Tetragonal LiBiSn2O6 from first principles

The starting structure is that of PbTiO3 (Pm-3m), with Ti replaced by Sn and Pb replaced by equal parts of Li and Bi in one ordered arrangement.

The geometry is from PBE (our DFT code, 420 eV cutoff) under symmetry constraints. Single-point runs followed with the hybrid HSE06@PBE (GPAW). Values from the machine-learned potential MACE-MPA-0 and r2SCAN (our DFT code) follow a separate relaxation.

Computing times, on virtual CPUs of a shared Intel Xeon (Granite Rapids) server
Method | k-points | One run
PBE (our DFT code) | 8×8×4 | 38 s on 1 CPU
r2SCAN (our DFT code) | 8×8×4 | 39 s on 1 CPU
HSE06@PBE (GPAW) | 4×4×2 | not given
MACE-MPA-0 | n/a | under 1 s on 1 CPU
One run is the wall time to compute the 10-atom cell from scratch, at fixed geometry with those k-points, plus any analysis of its bands, orbitals and charges, which differs between methods.

A machine-learned potential finds that this structure, once disturbed, distorts and gains at least 199 meV per atom. Spin-orbit coupling is left out of the properties listed below, though the crystal holds Bi.

Property | PBE | HSE06@PBE | MACE-MPA-0 | r2SCAN
Band gap (eV) | 1.60 | 3.21 | n/a | 2.68
Formation energy (eV/atom) | −1.339 | n/a | −1.533 | −1.535
Volume per atom (Å³) | 13.45 | n/a | 13.40 | 13.00
Bulk modulus (GPa) | 147 | n/a | 150 | n/a
Harmonic-mean electron mass (m_e) | 0.354 | n/a | n/a | n/a
Shear modulus (GPa) | 67 | n/a | 67 | n/a

In PBE the gap is indirect; the valence edge is mainly O p; the conduction edge is mainly Sn s.

At 0 K, PBE finds it unstable, with imaginary vibration at the zone centre (down to 240i cm⁻¹).

data_LiBiSn2O6
_symmetry_space_group_name_H-M 'P4/mmm'
_symmetry_Int_Tables_number 123
_cell_length_a 4.053
_cell_length_b 4.053
_cell_length_c 8.183
_cell_angle_alpha 90
_cell_angle_beta 90
_cell_angle_gamma 90
loop_
_atom_site_label
_atom_site_fract_x
_atom_site_fract_y
_atom_site_fract_z
Li1 0 0 0.5
O1 0 0.5 0.2197
O2 0.5 0.5 0
O3 0.5 0.5 0.5
Sn1 0.5 0.5 0.2541
Bi1 0 0 0